Crystal record: MgFe2Al2O6 (Pnnm)

The starting structure is that of Mg3B2O6 (Pnnm), with the Mg on one of its sites replaced by Fe, and B replaced by Al.

Method
VASP relaxed the atoms and the lattice in PBE+U, with PBE PAW potentials (O, Mg, Al, Fe_pv), a 520 eV cutoff, Gaussian smearing of 0.05 eV, U = 5.3 eV on Fe d and 5×4×3 k-points along the computed cell's own vectors. r2SCAN was run once at that geometry, with no U, from the same starting spins. The spins are collinear and spin–orbit coupling is left out, so no moment has an orbital part. An atom's moment is the part within a sphere round it, so the atoms' moments needn't add up to the cell's. In a test, such moments on V to Ni lay typically 0.2 to 0.4 μB from measured ordered moments. In a test, a search of spin orders like the one below ended with antiparallel spins for three in four known antiferromagnets, and with parallel ones for seven in eight ferromagnets.

Computing times, on virtual CPUs of a shared server
Method | k-points | Work | Runs | Total CPU time
PBE+U (VASP) | 5×4×3 | 1 cell of 22 atoms, relaxed | 7 | 2.3 h
r2SCAN (VASP) | 5×4×3 | 1 cell of 22 atoms, fixed geometry | 1 | 54 min
A total includes any relaxation, mostly from another method's geometry, and further runs for band edges, spin states, other properties or references, whose cells and meshes can differ.

The PBE+U formation energy is against the pure elements, each relaxed by the same method but with no U on Fe. It includes the fitted corrections of Wang et al. (2021) that the Materials Project uses: −0.687 eV for each O and −2.256 eV for each Fe. In a test on known compounds, such values lay typically 0.05 eV per atom from measured enthalpies, and over 0.18 in one case of ten. It doesn't show whether the crystal is stable against other compounds.

Structure
The crystal is orthorhombic (Pnnm). Its 22-atom cell in extended XYZ format, in Å:
22
Lattice="5.0424 0 0 0 5.7376 0 0 0 8.9267" pbc="T T T"
O 1.222 4.789 1.356
O 3.743 3.817 3.107
O 1.222 4.789 7.571
O 3.82 0.948 7.571
O 3.743 3.817 5.819
O 1.299 1.921 5.819
O 1.341 2.248 0
O 3.862 0.621 4.463
O 1.18 5.116 4.463
O 3.701 3.49 0
O 3.82 0.948 1.356
O 1.299 1.921 3.107
Mg 2.521 2.869 4.463
Mg 0 0 0
Al 0.533 1.125 4.463
Al 1.988 3.994 0
Al 4.509 4.612 4.463
Al 3.055 1.744 0
Fe 0 2.869 7.11
Fe 2.521 0 6.28
Fe 0 2.869 1.817
Fe 2.521 0 2.647

Spin moments in μB, in the same order of atoms:
PBE+U: 0.01 −0.01 −0.01 −0.01 0.01 0.01 0.00 0.00 0.00 0.00 0.01 −0.01 0.00 0.00 0.00 0.00 0.00 0.00 3.75 −3.75 −3.75 3.75
r2SCAN: 0.02 −0.02 −0.02 −0.02 0.02 0.02 0.00 0.00 0.00 0.00 0.02 −0.02 0.00 0.00 0.00 0.00 0.00 0.00 3.63 −3.63 −3.63 3.63

Results
Property | Method and value
Net spin moment of the 22-atom cell | PBE+U gives 0.00 μB, r2SCAN gives 0.00 μB
Formation energy | PBE+U gives −2.514 eV/atom
Volume | PBE+U gives 11.74 Å³ per atom

In PBE+U the state given has antiparallel spins that cancel, and a gap at the computed k-points. Its spins started with sizes of 5 μB on Fe. The crystal was first relaxed from a start with parallel spins, and two other patterns of signs were then tried at that geometry. The lower lay 8 meV per atom of Fe below the first state, so it was relaxed in its turn and is the one given. The first had parallel spins, with a net moment of 16.00 μB for this cell. So small a difference leaves the true order open. The relaxation kept the symmetry of the atoms and their starting spins. Any distortions of under 0.02 Å were then averaged out.